Relaxed structures: ZrMn2Zn3

In ZrMn2Zn3, every Zn atom was replaced by Li, Cu, Ga or Cd. Each began in the structure of ZrMn2Zn3, and the atoms and the lattice relaxed within its symmetry.

ZrMn2Zn3 (P4/mmm), spin-polarized, relaxed in PBEsol (VASP):
{"group": "P4/mmm", "cell": {"a": 3.049, "c": 9.464}, "sites": [["Mn", "2g", 0, 0, 0.3519], ["Zn", "1d", 0.5, 0.5, 0.5], ["Zn", "2h", 0.5, 0.5, 0.2], ["Zr", "1a", 0, 0, 0]]}

ZrMn2Cu3 (P4/mmm), held on the lattice of ZrMn2Zn3, spin-polarized, relaxed in PBEsol (VASP):
{"group": "P4/mmm", "cell": {"a": 3.049, "c": 9.464}, "sites": [["Cu", "1d", 0.5, 0.5, 0.5], ["Cu", "2h", 0.5, 0.5, 0.2026], ["Mn", "2g", 0, 0, 0.3529], ["Zr", "1a", 0, 0, 0]]}
